Computed properties of Ti3CoSi4 (Pm)

This crystal was built from Ti3IrSi4 (Pm; itself made from TiSi by substitution) by replacing Ir by Co.

Method
VASP relaxed the cell in PBEsol, with PBE PAW potentials (Si, Ti_sv, Co), a 450 eV cutoff, Gaussian smearing of 0.1 eV. A copy was also relaxed with the machine-learned potential MACE-MPA-0.

Computing times, on virtual CPUs of a shared server
Method | k-points | One run
PBEsol (VASP) | 8×10×6 | 2.5 min on 2 CPUs
MACE-MPA-0 | n/a | under 1 s on 1 CPU
One run is the wall time to compute the 8-atom cell from scratch, at fixed geometry with those k-points, plus any analysis of its bands, orbitals and charges, which differs between methods.

The density of states is a broadened average over interpolated bands, and can be 20% or more from the value at the Fermi level itself. The properties listed below are for a state with no moment on Co.

Structure
Monoclinic, Pm (No. 6), with a = 4.888 Å, b = 3.664 Å, c = 6.120 Å, β = 92.8°
Si 1b (0.852, 1/2, 0.555), 1a (0.171, 0, 0.483), 1a (0.347, 0, 0.924), 1b (0.633, 1/2, 0.038)
Ti 1a (0.642, 0, 0.322), 1a (0.851, 0, 0.826), 1b (0.125, 1/2, 0.179)
Co 1b (0.379, 1/2, 0.672)

Properties
Property | Method and value
Formation energy (eV/atom) | PBEsol gives −0.647, MACE-MPA-0 gives −0.585
Volume per atom (Å³) | PBEsol gives 13.68, MACE-MPA-0 gives 13.88
Bulk modulus (GPa) | MACE-MPA-0 gives 145
Density of states at E_F (states/eV per atom) | PBEsol gives 0.58

It has no band gap in PBEsol, and the states at the Fermi level are mainly Ti d and Co d.

Stability
At 0 K, MACE-MPA-0 finds no imaginary vibration in a supercell of 64 atoms.